Relaxed structures: Ag3Cl2Br

Films of Ag3Cl2Br with (100) faces were cut to different thicknesses. Each has the bulk's composition, and bare surfaces. Indices refer to the conventional cell of the ordered crystal (Immm). On the cubic axes of the simpler crystal in which Cl and Br aren't told apart, (100) is of the type {110}. The in-plane lattice was held at the bulk's, and all atoms relaxed.

The (100) surface of Ag3Cl2Br (Immm), 4.0 Å film, relaxed in PBE (VASP):
12
Lattice="12.0364 0 0 0 5.6982 0 0 0 15.0102" pbc="T T F"
Br 0 0 5.047
Ag 0 2.849 6.238
Cl 2.502 2.849 6.336
Cl 9.534 2.849 6.336
Ag 1.952 0 6.738
Ag 10.085 0 6.738
Ag 4.066 2.849 8.272
Ag 7.97 2.849 8.272
Cl 3.516 0 8.674
Cl 8.52 0 8.674
Ag 6.018 0 8.772
Br 6.018 2.849 9.964

The (100) surface of Ag3Cl2Br (Immm), 6.0 Å film, relaxed in PBE (VASP):
18
Lattice="12.0364 0 0 0 5.6982 0 0 0 17.0205" pbc="T T F"
Br 0 0 6.423
Cl 3.986 0 6.557
Cl 8.051 0 6.557
Ag 0 2.849 6.618
Ag 3.915 2.849 6.684
Ag 8.121 2.849 6.684
Ag 2.035 0 8.51
Ag 6.018 0 8.51
Ag 10.002 0 8.51
Cl 1.953 2.849 8.51
Br 6.018 2.849 8.51
Cl 10.083 2.849 8.51
Ag 3.915 2.849 10.336
Ag 8.121 2.849 10.336
Ag 0 2.849 10.402
Cl 3.986 0 10.464
Cl 8.051 0 10.464
Br 0 0 10.597

The (100) surface of Ag3Cl2Br (Immm), 8.0 Å film, relaxed in PBE (VASP):
24
Lattice="12.0364 0 0 0 5.6982 0 0 0 19.0307" pbc="T T F"
Br 0 0 6.351
Cl 3.979 0 6.429
Cl 8.058 0 6.429
Ag 3.917 2.849 6.81
Ag 8.12 2.849 6.81
Ag 0 2.849 6.897
Ag 6.018 0 8.125
Ag 2.041 0 8.246
Ag 9.996 0 8.246
Cl 2.016 2.849 8.623
Br 6.018 2.849 8.58
Cl 10.021 2.849 8.623
Cl 4.002 0 10.408
Cl 8.034 0 10.408
Br 0 0 10.451
Ag 3.977 2.849 10.785
Ag 8.059 2.849 10.785
Ag 0 2.849 10.906
Ag 6.018 0 12.133
Ag 2.102 0 12.221
Ag 9.935 0 12.221
Cl 2.04 2.849 12.602
Cl 9.997 2.849 12.602
Br 6.018 2.849 12.68
